Relaxed structures: NbSe2

Biaxial strain was applied to a sheet of NbSe2 in its plane. Positive strain is tensile. Only the atoms relaxed in the strained cells.

A sheet of NbSe2, relaxed in PBE (VASP):
3
Lattice="3.474 0 0 -1.737 3.0086 0 0 0 16.3515" pbc="T T F"
Se 1.737 1.003 6.498
Nb 0 0 8.176
Se 1.737 1.003 9.854

A sheet of NbSe2, relaxed in LDA (GPAW):
3
Lattice="3.391 0 0 -1.6955 2.9367 0 0 0 16.3515" pbc="T T F"
Se 1.695 0.979 6.516
Nb 0 0 8.176
Se 1.695 0.979 9.836

A sheet of NbSe2, relaxed in PBEsol (SIESTA):
3
Lattice="3.4445 0 0 -1.7222 2.983 0 0 0 16.3515" pbc="T T F"
Se 1.722 0.994 6.487
Nb 0 0 8.176
Se 1.722 0.994 9.864

A sheet of NbSe2, -2.4% biaxial strain in its plane, relaxed in PBE (VASP):
3
Lattice="3.3907 0 0 -1.6953 2.9364 0 0 0 16.3515" pbc="T T F"
Se 1.695 0.979 6.469
Nb 0 0 8.176
Se 1.695 0.979 9.883

A sheet of NbSe2, -2.4% biaxial strain in its plane, relaxed in r2SCAN (VASP):
3
Lattice="3.3963 0 0 -1.6982 2.9413 0 0 0 16.3515" pbc="T T F"
Se 1.698 0.98 6.489
Nb 0 0 8.176
Se 1.698 0.98 9.863

A sheet of NbSe2, -2.4% biaxial strain in its plane, relaxed in PBEsol (SIESTA):
3
Lattice="3.3621 0 0 -1.681 2.9117 0 0 0 16.3515" pbc="T T F"
Se 1.681 0.971 6.458
Nb 0 0 8.176
Se 1.681 0.971 9.893

A sheet of NbSe2, -1.2% biaxial strain in its plane, relaxed in PBE (VASP):
3
Lattice="3.4324 0 0 -1.7162 2.9725 0 0 0 16.3515" pbc="T T F"
Se 1.716 0.991 6.483
Nb 0 0 8.176
Se 1.716 0.991 9.868

A sheet of NbSe2, -1.2% biaxial strain in its plane, relaxed in r2SCAN (VASP):
3
Lattice="3.4381 0 0 -1.719 2.9775 0 0 0 16.3515" pbc="T T F"
Se 1.719 0.992 6.503
Nb 0 0 8.176
Se 1.719 0.992 9.849

A sheet of NbSe2, -1.2% biaxial strain in its plane, relaxed in PBEsol (SIESTA):
3
Lattice="3.4034 0 0 -1.7017 2.9475 0 0 0 16.3515" pbc="T T F"
Se 1.702 0.982 6.473
Nb 0 0 8.176
Se 1.702 0.982 9.879

A sheet of NbSe2, +1.2% biaxial strain in its plane, relaxed in PBE (VASP):
3
Lattice="3.5157 0 0 -1.7579 3.0447 0 0 0 16.3515" pbc="T T F"
Se 1.758 1.015 6.511
Nb 0 0 8.176
Se 1.758 1.015 9.841

A sheet of NbSe2, +1.2% biaxial strain in its plane, relaxed in r2SCAN (VASP):
3
Lattice="3.5216 0 0 -1.7608 3.0498 0 0 0 16.3515" pbc="T T F"
Se 1.761 1.017 6.529
Nb 0 0 8.176
Se 1.761 1.017 9.823

A sheet of NbSe2, +1.2% biaxial strain in its plane, relaxed in PBEsol (SIESTA):
3
Lattice="3.4861 0 0 -1.7431 3.0191 0 0 0 16.3515" pbc="T T F"
Se 1.743 1.006 6.501
Nb 0 0 8.176
Se 1.743 1.006 9.85

A sheet of NbSe2, +2.4% biaxial strain in its plane, relaxed in PBE (VASP):
3
Lattice="3.5574 0 0 -1.7787 3.0808 0 0 0 16.3515" pbc="T T F"
Se 1.779 1.027 6.524
Nb 0 0 8.176
Se 1.779 1.027 9.828

A sheet of NbSe2, +2.4% biaxial strain in its plane, relaxed in LDA (GPAW):
3
Lattice="3.4723 0 0 -1.7362 3.0071 0 0 0 16.3515" pbc="T T F"
Se 1.736 1.002 6.543
Nb 0 0 8.176
Se 1.736 1.002 9.808

A sheet of NbSe2, +2.4% biaxial strain in its plane, relaxed in r2SCAN (VASP):
3
Lattice="3.5634 0 0 -1.7817 3.086 0 0 0 16.3515" pbc="T T F"
Se 1.782 1.029 6.541
Nb 0 0 8.176
Se 1.782 1.029 9.81

A sheet of NbSe2, +2.4% biaxial strain in its plane, relaxed in PBEsol (SIESTA):
3
Lattice="3.5274 0 0 -1.7637 3.0549 0 0 0 16.3515" pbc="T T F"
Se 1.764 1.018 6.514
Nb 0 0 8.176
Se 1.764 1.018 9.837
